Relaxed structures: Mg2HgZnS4

In Mg2HgZnS4, every Hg atom was replaced by Cu or Ge. Each began in the structure of Mg2HgZnS4, and the atoms and the lattice relaxed within its symmetry.

Mg2CuZnS4 (P4mm), unstable to distortion according to a learned potential, relaxed in PBE:
{"group": "P4mm", "cell": {"a": 3.626, "c": 10.236}, "sites": [["Cu", "1b", 0.5, 0.5, 0.7517], ["Mg", "1a", 0, 0, 0.5064], ["Mg", "1b", 0.5, 0.5, 0.247], ["S", "1a", 0, 0, 0.2463], ["S", "1a", 0, 0, 0.7555], ["S", "1b", 0.5, 0.5, 0.5072], ["S", "1b", 0.5, 0.5, 0.9904], ["Zn", "1a", 0, 0, 0.9955]]}

Mg2CuZnS4 (P4mm), unstable to distortion according to a learned potential, relaxed in r2SCAN:
{"group": "P4mm", "cell": {"a": 3.603, "c": 10.176}, "sites": [["Cu", "1b", 0.5, 0.5, 0.752], ["Mg", "1a", 0, 0, 0.5061], ["Mg", "1b", 0.5, 0.5, 0.2471], ["S", "1a", 0, 0, 0.2459], ["S", "1a", 0, 0, 0.7555], ["S", "1b", 0.5, 0.5, 0.5072], ["S", "1b", 0.5, 0.5, 0.991], ["Zn", "1a", 0, 0, 0.9952]]}

Mg2GeZnS4 (P4mm), unstable to distortion according to a learned potential, relaxed in PBE:
{"group": "P4mm", "cell": {"a": 3.715, "c": 10.542}, "sites": [["Ge", "1b", 0.5, 0.5, 0.7566], ["Mg", "1a", 0, 0, 0.4977], ["Mg", "1b", 0.5, 0.5, 0.2484], ["S", "1a", 0, 0, 0.2441], ["S", "1a", 0, 0, 0.7528], ["S", "1b", 0.5, 0.5, 0.0024], ["S", "1b", 0.5, 0.5, 0.4931], ["Zn", "1a", 0, 0, 0.0048]]}
